Relaxed structures: MnFe6

Films of MnFe6 with (001) faces were cut to different thicknesses. Each has the bulk's composition, and bare surfaces. Indices refer to the conventional cell of the ordered crystal (C2/m). On the cubic axes of the simpler crystal in which Mn and Fe aren't told apart, (001) is of the type {311}. The in-plane lattice was held at the bulk's, and all atoms relaxed.

MnFe6 (C2/m), relaxed in PBEsol (GPAW) (doubtful):
{"group": "C2/m", "cell": {"a": 8.037, "b": 2.423, "c": 7.272, "beta": 95.76}, "sites": [["Fe", "4i", 0.0709, 0.5, 0.2867], ["Fe", "4i", 0.1433, 0, 0.573], ["Fe", "4i", 0.2149, 0.5, 0.8566], ["Mn", "2a", 0, 0, 0]]}

The (001) surface of MnFe6 (C2/m), 7.2 Å film, relaxed in PBEsol (GPAW) (doubtful):
7
Lattice="4.1975 0.0001 0 -0.6995 2.32 0 0 0 19.147" pbc="T T F"
Fe 0.7 0.211 6.61
Fe 2.832 0.854 7.485
Fe 0.715 1.481 8.522
Mn 2.797 2.109 9.574
Fe 1.382 0.417 10.625
Fe 3.462 1.044 11.662
Fe 1.397 1.687 12.537

The (001) surface of MnFe6 (C2/m), 14.4 Å film, relaxed in PBEsol (GPAW) (doubtful):
14
Lattice="4.1975 0.0001 0 -0.6995 2.32 0 0 0 26.3476" pbc="T T F"
Fe 0.713 0.215 6.595
Fe 2.825 0.852 7.453
Fe 0.704 1.478 8.531
Mn 2.787 2.106 9.529
Fe 1.389 0.419 10.62
Fe 3.486 1.051 11.622
Fe 1.401 1.688 12.649
Fe 3.493 2.319 13.698
Fe 2.107 0.635 14.726
Fe 0.007 1.268 15.727
Mn 2.107 1.901 16.818
Fe 0.692 0.209 17.817
Fe 2.769 0.835 18.895
Fe 0.683 1.471 19.753

The (001) surface of MnFe6 (C2/m), 21.6 Å film, relaxed in PBEsol (GPAW) (doubtful):
21
Lattice="4.1975 0.0001 0 -0.6995 2.32 0 0 0 33.5481" pbc="T T F"
Fe 0.713 0.215 6.578
Fe 2.822 0.851 7.432
Fe 0.701 1.477 8.512
Mn 2.785 2.105 9.507
Fe 1.386 0.418 10.599
Fe 3.485 1.051 11.606
Fe 1.398 1.687 12.628
Fe 3.495 2.319 13.679
Fe 2.101 0.633 14.702
Fe 0.003 1.266 15.734
Mn 2.097 1.898 16.774
Fe 0.693 0.209 17.814
Fe 2.792 0.842 18.846
Fe 0.698 1.476 19.869
Fe 2.796 2.108 20.92
Fe 1.408 0.425 21.942
Fe 3.506 1.057 22.949
Mn 1.408 1.69 24.041
Fe 3.492 2.318 25.036
Fe 2.071 0.624 26.116
Fe -0.017 1.26 26.97
